Relaxed structures: C12H16CdN2O8

In C12H16CdN2O8, every O atom was replaced by S, Se or Te. Each began in the structure of C12H16CdN2O8, and the atoms and the lattice relaxed within its symmetry.

C12H16CdN2S8 (C2/m), unstable to distortion according to a learned potential, relaxed in r2SCAN+D3(BJ)-ATM:
{"group": "C2/m", "cell": {"a": 16.719, "b": 7.911, "c": 9.35, "beta": 120.31}, "sites": [["C", "4i", 0.166, 0.5, 0.5245], ["C", "4i", 0.171, 0, 0.3668], ["C", "4i", 0.1836, 0.5, 0.686], ["C", "4i", 0.2257, 0, 0.1848], ["C", "4i", 0.2261, 0.5, 0.3241], ["C", "4i", 0.2399, 0.5, 0.4948], ["Cd", "2a", 0, 0, 0], ["H", "4i", 0.0957, 0.5, 0.4211], ["H", "4i", 0.1119, 0, 0.3846], ["H", "4i", 0.1274, 0.5, 0.7118], ["H", "4i", 0.2097, 0, 0.0571], ["H", "8j", 0.0843, 0.3414, 0.9516], ["H", "8j", 0.1159, 0.1659, 0.8354], ["N", "4i", 0.1539, 0, 0.2113], ["S", "4i", 0.1152, 0.5, 0.1642], ["S", "4i", 0.1805, 0, 0.6983], ["S", "8j", 0.0372, 0.2359, 0.8166]]}

C12H16CdN2Se8 (C2/m), unstable to distortion according to a learned potential, relaxed in rVV10:
{"group": "C2/m", "cell": {"a": 17.04, "b": 8.086, "c": 9.945, "beta": 121.04}, "sites": [["C", "4i", 0.167, 0, 0.3458], ["C", "4i", 0.17, 0.5, 0.5336], ["C", "4i", 0.1828, 0.5, 0.6839], ["C", "4i", 0.2287, 0, 0.1856], ["C", "4i", 0.2409, 0.5, 0.3611], ["C", "4i", 0.2467, 0.5, 0.5151], ["Cd", "2a", 0, 0, 0], ["H", "4i", 0.1012, 0.5, 0.4306], ["H", "4i", 0.1059, 0, 0.3544], ["H", "4i", 0.1243, 0.5, 0.7002], ["H", "4i", 0.2159, 0, 0.0661], ["H", "8j", 0.0956, 0.3448, 0.9618], ["H", "8j", 0.116, 0.1571, 0.8239], ["N", "4i", 0.1545, 0, 0.2015], ["Se", "4i", 0.125, 0.5, 0.1791], ["Se", "4i", 0.1528, 0, 0.6463], ["Se", "8j", 0.0345, 0.2467, 0.8121]]}

C12H16CdN2Se8 (C2/m), unstable to distortion according to a learned potential, relaxed in r2SCAN+D3(BJ)-ATM:
{"group": "C2/m", "cell": {"a": 17.51, "b": 8.138, "c": 9.638, "beta": 120.95}, "sites": [["C", "4i", 0.1683, 0, 0.3531], ["C", "4i", 0.1754, 0.5, 0.5414], ["C", "4i", 0.1938, 0.5, 0.6994], ["C", "4i", 0.2186, 0, 0.1747], ["C", "4i", 0.2321, 0.5, 0.3465], ["C", "4i", 0.2455, 0.5, 0.5112], ["Cd", "2a", 0, 0, 0], ["H", "4i", 0.1072, 0.5, 0.4411], ["H", "4i", 0.1121, 0, 0.3708], ["H", "4i", 0.1404, 0.5, 0.725], ["H", "4i", 0.202, 0, 0.0497], ["H", "8j", 0.0852, 0.3452, 0.9555], ["H", "8j", 0.1147, 0.1596, 0.8316], ["N", "4i", 0.1505, 0, 0.2013], ["Se", "4i", 0.1165, 0.5, 0.1735], ["Se", "4i", 0.1718, 0, 0.6789], ["Se", "8j", 0.0323, 0.2389, 0.8074]]}

C12H16CdN2Te8 (C2/m), unstable to distortion according to a learned potential, relaxed in rVV10:
{"group": "C2/m", "cell": {"a": 14.843, "b": 8.865, "c": 11.188, "beta": 117.75}, "sites": [["C", "4i", 0.1494, 0, 0.3323], ["C", "4i", 0.1633, 0.5, 0.6584], ["C", "4i", 0.1679, 0.5, 0.5378], ["C", "4i", 0.2285, 0, 0.5848], ["C", "4i", 0.2359, 0, 0.4626], ["C", "4i", 0.2466, 0, 0.2191], ["Cd", "2a", 0, 0, 0], ["H", "4i", 0.073, 0, 0.3237], ["H", "4i", 0.0905, 0.5, 0.6598], ["H", "4i", 0.0985, 0.5, 0.4415], ["H", "4i", 0.2475, 0, 0.1223], ["H", "8j", 0.1158, 0.3381, 0.0232], ["H", "8j", 0.1912, 0.162, 0.9347], ["N", "4i", 0.1546, 0, 0.216], ["Te", "4i", 0.1011, 0, 0.6193], ["Te", "4i", 0.1473, 0.5, 0.2192], ["Te", "8j", 0.0751, 0.2459, 0.8692]]}

C12H16CdN2Te8 (C2/m), unstable to distortion according to a learned potential, relaxed in r2SCAN+D3(BJ)-ATM:
{"group": "C2/m", "cell": {"a": 14.837, "b": 8.953, "c": 11.079, "beta": 117.59}, "sites": [["C", "4i", 0.1455, 0, 0.3313], ["C", "4i", 0.1682, 0.5, 0.6586], ["C", "4i", 0.1733, 0.5, 0.5379], ["C", "4i", 0.2231, 0, 0.5845], ["C", "4i", 0.231, 0, 0.462], ["C", "4i", 0.2426, 0, 0.2185], ["Cd", "2a", 0, 0, 0], ["H", "4i", 0.0695, 0, 0.3222], ["H", "4i", 0.0957, 0.5, 0.6598], ["H", "4i", 0.1047, 0.5, 0.4412], ["H", "4i", 0.2441, 0, 0.1218], ["H", "8j", 0.1195, 0.3325, 0.0301], ["H", "8j", 0.1893, 0.162, 0.932], ["N", "4i", 0.1512, 0, 0.215], ["Te", "4i", 0.0974, 0, 0.6187], ["Te", "4i", 0.1549, 0.5, 0.2199], ["Te", "8j", 0.0758, 0.2443, 0.8745]]}
